Relaxed structures: Ru3Pt

Shear strain was applied to Ru3Pt between [100] and [010]. The strain is the decrease of the right angle between them, in hundredths of a radian. Indices refer to the conventional cell of the ordered crystal (Imm2). On the hexagonal axes of the simpler crystal in which Pt and Ru aren't told apart, [010] is of the type <0001> and [100] is of the type <11-20>. Only the atoms relaxed in the strained cells.

Ru3Pt (Imm2), +1.5% shear strain between [100] and [010], relaxed in r2SCAN:
{"group": "C2", "cell": {"a": 9.037, "b": 4.721, "c": 2.726, "beta": 106.69}, "sites": [["Pt", "2a", 0, 0.669, 0], ["Ru", "2b", 0, 0.1668, 0.5], ["Ru", "4c", 0.2463, 0.3321, 0.2453]]}

Ru3Pt (Imm2), +1.5% shear strain between [100] and [010], relaxed in PBEsol:
{"group": "C2", "cell": {"a": 9.002, "b": 4.696, "c": 2.713, "beta": 106.68}, "sites": [["Pt", "2a", 0, 0.6688, 0], ["Ru", "2b", 0, 0.1668, 0.5], ["Ru", "4c", 0.2466, 0.3322, 0.2458]]}

Ru3Pt (Imm2), +1.5% shear strain between [100] and [010], relaxed in HSE06:
{"group": "C2", "cell": {"a": 8.974, "b": 4.694, "c": 2.706, "beta": 106.69}, "sites": [["Pt", "2a", 0, 0.6694, 0], ["Ru", "2b", 0, 0.1663, 0.5], ["Ru", "4c", 0.2456, 0.3322, 0.2441]]}

Ru3Pt (Imm2), +3% shear strain between [100] and [010], relaxed in r2SCAN:
{"group": "C2", "cell": {"a": 8.999, "b": 4.721, "c": 2.726, "beta": 105.91}, "sites": [["Pt", "2a", 0, 0.6687, 0], ["Ru", "2b", 0, 0.1665, 0.5], ["Ru", "4c", 0.2462, 0.3324, 0.2442]]}

Ru3Pt (Imm2), +3% shear strain between [100] and [010], relaxed in PBEsol:
{"group": "C2", "cell": {"a": 8.964, "b": 4.696, "c": 2.713, "beta": 105.89}, "sites": [["Pt", "2a", 0, 0.6684, 0], ["Ru", "2b", 0, 0.1665, 0.5], ["Ru", "4c", 0.2466, 0.3325, 0.2448]]}

Ru3Pt (Imm2), +3% shear strain between [100] and [010], relaxed in HSE06:
{"group": "C2", "cell": {"a": 8.936, "b": 4.694, "c": 2.706, "beta": 105.9}, "sites": [["Pt", "2a", 0, 0.669, 0], ["Ru", "2b", 0, 0.1661, 0.5], ["Ru", "4c", 0.2455, 0.3325, 0.2425]]}

Ru3Pt (Imm2), +4.5% shear strain between [100] and [010], relaxed in r2SCAN:
{"group": "C2", "cell": {"a": 8.961, "b": 4.721, "c": 2.726, "beta": 105.12}, "sites": [["Pt", "2a", 0, 0.6682, 0], ["Ru", "2b", 0, 0.166, 0.5], ["Ru", "4c", 0.2461, 0.3329, 0.243]]}

Ru3Pt (Imm2), +4.5% shear strain between [100] and [010], relaxed in PBEsol:
{"group": "C2", "cell": {"a": 8.926, "b": 4.696, "c": 2.713, "beta": 105.1}, "sites": [["Pt", "2a", 0, 0.6679, 0], ["Ru", "2b", 0, 0.166, 0.5], ["Ru", "4c", 0.2465, 0.333, 0.2437]]}

Ru3Pt (Imm2), +4.5% shear strain between [100] and [010], relaxed in HSE06:
{"group": "C2", "cell": {"a": 8.898, "b": 4.694, "c": 2.707, "beta": 105.11}, "sites": [["Pt", "2a", 0, 0.6684, 0], ["Ru", "2b", 0, 0.1657, 0.5], ["Ru", "4c", 0.2454, 0.3329, 0.2408]]}
